Relaxed structures: ZrMoN2

Biaxial strain was applied to ZrMoN2 in the (10-10) plane. Positive strain is tensile. Indices refer to the conventional cell of the ordered crystal (P-6m2). The atoms and the rest of the lattice relaxed, so that the only stress is the imposed one.

ZrMoN2 (P-6m2), -2% biaxial strain in the (10-10) plane, relaxed in r2SCAN (VASP):
{"group": "Amm2", "cell": {"a": 5.585, "b": 2.923, "c": 5.257}, "sites": [["Mo", "2b", 0.5, 0, 0.3349], ["N", "4c", 0.2722, 0, 0.6672], ["Zr", "2a", 0, 0, 0.9973]]}

ZrMoN2 (P-6m2), -2% biaxial strain in the (10-10) plane, relaxed in PBEsol (VASP):
{"group": "Amm2", "cell": {"a": 5.46, "b": 2.921, "c": 5.256}, "sites": [["Mo", "2b", 0.5, 0, 0.335], ["N", "4c", 0.2684, 0, 0.6675], ["Zr", "2a", 0, 0, 0.9967]]}

ZrMoN2 (P-6m2), -1% biaxial strain in the (10-10) plane, relaxed in r2SCAN (VASP):
{"group": "Amm2", "cell": {"a": 5.642, "b": 2.953, "c": 5.211}, "sites": [["Mo", "2b", 0.5, 0, 0.334], ["N", "4c", 0.2739, 0, 0.6668], ["Zr", "2a", 0, 0, 0.9992]]}

ZrMoN2 (P-6m2), -1% biaxial strain in the (10-10) plane, relaxed in PBEsol (VASP):
{"group": "Amm2", "cell": {"a": 5.516, "b": 2.951, "c": 5.207}, "sites": [["Mo", "2b", 0.5, 0, 0.3343], ["N", "4c", 0.2697, 0, 0.6669], ["Zr", "2a", 0, 0, 0.9985]]}

ZrMoN2 (P-6m2), +1% biaxial strain in the (10-10) plane, relaxed in r2SCAN (VASP):
{"group": "Amm2", "cell": {"a": 5.756, "b": 3.013, "c": 5.126}, "sites": [["Mo", "2b", 0.5, 0, 0.3331], ["N", "4c", 0.2769, 0, 0.6669], ["Zr", "2a", 0, 0, 0.9998]]}

ZrMoN2 (P-6m2), +1% biaxial strain in the (10-10) plane, relaxed in PBEsol (VASP):
{"group": "Amm2", "cell": {"a": 5.627, "b": 3.01, "c": 5.117}, "sites": [["Mo", "2b", 0.5, 0, 0.6675], ["N", "4c", 0.2727, 0, 0.3333], ["Zr", "2a", 0, 0, 0.9992]]}

ZrMoN2 (P-6m2), +2% biaxial strain in the (10-10) plane, relaxed in r2SCAN (VASP):
{"group": "Amm2", "cell": {"a": 5.813, "b": 3.043, "c": 5.089}, "sites": [["Mo", "2b", 0.5, 0, 0.6667], ["N", "4c", 0.2783, 0, 0.3324], ["Zr", "2a", 0, 0, 0.0019]]}

ZrMoN2 (P-6m2), +2% biaxial strain in the (10-10) plane, relaxed in PBEsol (VASP):
{"group": "Amm2", "cell": {"a": 5.683, "b": 3.04, "c": 5.075}, "sites": [["Mo", "2b", 0.5, 0, 0.668], ["N", "4c", 0.2742, 0, 0.3331], ["Zr", "2a", 0, 0, 0.9991]]}

ZrMoN2 (P-6m2), +2% biaxial strain in the (10-10) plane, other dimensions held, relaxed in r2SCAN (VASP):
{"group": "Amm2", "cell": {"a": 5.813, "b": 3.043, "c": 5.167}, "sites": [["Mo", "2b", 0.5, 0, 0.6665], ["N", "4c", 0.2781, 0, 0.3328], ["Zr", "2a", 0, 0, 0.0012]]}

ZrMoN2 (P-6m2), +2% biaxial strain in the (10-10) plane, other dimensions held, relaxed in PBEsol (VASP):
{"group": "Amm2", "cell": {"a": 5.683, "b": 3.04, "c": 5.162}, "sites": [["Mo", "2b", 0.5, 0, 0.6671], ["N", "4c", 0.2739, 0, 0.3332], ["Zr", "2a", 0, 0, 0.9999]]}
